Relaxed structures: K3Au3Sb2

In K3Au3Sb2, one K atom in 12 (14-fold site) was replaced by Na, Sr or Ba. All runs used one cell of 32 atoms, in which the atoms and the lattice relaxed.

K3Au3Sb2 (R-3m), relaxed in PBEsol (VASP):
{"group": "R-3m", "cell": {"a": 6.16, "c": 21.63}, "sites": [["Au", "9e", 0, 0.5, 0], ["K", "3b", 0, 0, 0.5], ["K", "6c", 0, 0, 0.0807], ["Sb", "6c", 0, 0, 0.2414]]}

Na substituting for K (14-fold site) in K3Au3Sb2 (R-3m), 1 in 12, relaxed in PBEsol (VASP):
{"group": "R3m", "cell": {"a": 12.268, "c": 21.603}, "sites": [["Au", "9b", 0.0826, 0.1651, 0.6656], ["Au", "9b", 0.1848, 0.0924, 0.331], ["Au", "18c", 0.09, 0.4182, 0.6675], ["K", "3a", 0, 0, 0.5051], ["K", "3a", 0, 0, 0.9193], ["K", "9b", 0.0007, 0.5004, 0.9197], ["K", "9b", 0.0035, 0.5018, 0.0799], ["K", "9b", 0.1674, 0.3349, 0.8314], ["Na", "3a", 0, 0, 0.0802], ["Sb", "3a", 0, 0, 0.2492], ["Sb", "3a", 0, 0, 0.7588], ["Sb", "9b", 0.0023, 0.5012, 0.2395], ["Sb", "9b", 0.0152, 0.5076, 0.7603]]}

Sr substituting for K (14-fold site) in K3Au3Sb2 (R-3m), 1 in 12, relaxed in PBEsol (VASP):
{"group": "R3m", "cell": {"a": 12.283, "c": 21.57}, "sites": [["Au", "9b", 0.083, 0.1661, 0.6652], ["Au", "9b", 0.1992, 0.0996, 0.3232], ["Au", "18c", 0.0938, 0.4201, 0.6695], ["K", "3a", 0, 0, 0.5102], ["K", "3a", 0, 0, 0.915], ["K", "9b", 0.0072, 0.5036, 0.0787], ["K", "9b", 0.0081, 0.504, 0.5004], ["K", "9b", 0.1669, 0.3339, 0.2527], ["Sb", "3a", 0, 0, 0.2506], ["Sb", "3a", 0, 0, 0.7575], ["Sb", "9b", 0.0125, 0.5063, 0.7621], ["Sb", "9b", 0.1669, 0.3338, 0.573], ["Sr", "3a", 0, 0, 0.0837]]}

Ba substituting for K (14-fold site) in K3Au3Sb2 (R-3m), 1 in 12, relaxed in PBEsol (VASP):
{"group": "R3m", "cell": {"a": 12.286, "c": 21.611}, "sites": [["Au", "9b", 0.0834, 0.1668, 0.6647], ["Au", "9b", 0.1667, 0.0833, 0.3341], ["Au", "18c", 0.0887, 0.4209, 0.667], ["Ba", "3a", 0, 0, 0.0803], ["K", "3a", 0, 0, 0.5006], ["K", "3a", 0, 0, 0.9126], ["K", "9b", 0.0078, 0.5039, 0.5039], ["K", "9b", 0.1669, 0.3338, 0.2531], ["K", "9b", 0.1673, 0.3346, 0.4131], ["Sb", "3a", 0, 0, 0.2415], ["Sb", "3a", 0, 0, 0.7566], ["Sb", "9b", 0.0005, 0.5002, 0.7595], ["Sb", "9b", 0.1676, 0.3352, 0.5736]]}
